Relaxed structures: MgAl2C2

In MgAl2C2, every Mg atom was replaced by Be, Ca or Hg. Each began in the structure of MgAl2C2, and the atoms and the lattice relaxed within its symmetry.

MgAl2C2 (P-3m1), relaxed in LDA (GPAW):
{"group": "P-3m1", "cell": {"a": 3.351, "c": 5.711}, "sites": [["Al", "2d", "1/3", "2/3", 0.6507], ["C", "2d", "1/3", "2/3", 0.2687], ["Mg", "1a", 0, 0, 0]]}

BeAl2C2 (P-3m1), unstable to distortion according to a learned potential, relaxed in PBEsol (VASP):
{"group": "P-3m1", "cell": {"a": 3.306, "c": 5.187}, "sites": [["Al", "2d", "1/3", "2/3", 0.6748], ["Be", "1a", 0, 0, 0], ["C", "2d", "1/3", "2/3", 0.2437]]}

BeAl2C2 (P-3m1), unstable to distortion according to a learned potential, relaxed in LDA (GPAW):
{"group": "P-3m1", "cell": {"a": 3.285, "c": 5.149}, "sites": [["Al", "2d", "1/3", "2/3", 0.6748], ["Be", "1a", 0, 0, 0], ["C", "2d", "1/3", "2/3", 0.2441]]}

CaAl2C2 (P-3m1), relaxed in LDA (GPAW):
{"group": "P-3m1", "cell": {"a": 3.429, "c": 6.151}, "sites": [["Al", "2d", "1/3", "2/3", 0.6371], ["C", "2d", "1/3", "2/3", 0.2869], ["Ca", "1a", 0, 0, 0]]}

HgAl2C2 (P-3m1), unstable to distortion according to a learned potential, relaxed in r2SCAN (VASP):
{"group": "P-3m1", "cell": {"a": 3.43, "c": 6.473}, "sites": [["Al", "2d", "1/3", "2/3", 0.6464], ["C", "2d", "1/3", "2/3", 0.308], ["Hg", "1a", 0, 0, 0]]}

HgAl2C2 (P-3m1), unstable to distortion according to a learned potential, relaxed in PBEsol (VASP):
{"group": "P-3m1", "cell": {"a": 3.438, "c": 6.345}, "sites": [["Al", "2d", "1/3", "2/3", 0.649], ["C", "2d", "1/3", "2/3", 0.3037], ["Hg", "1a", 0, 0, 0]]}

HgAl2C2 (P-3m1), unstable to distortion according to a learned potential, relaxed in LDA (GPAW):
{"group": "P-3m1", "cell": {"a": 3.413, "c": 6.251}, "sites": [["Al", "2d", "1/3", "2/3", 0.6487], ["C", "2d", "1/3", "2/3", 0.3014], ["Hg", "1a", 0, 0, 0]]}
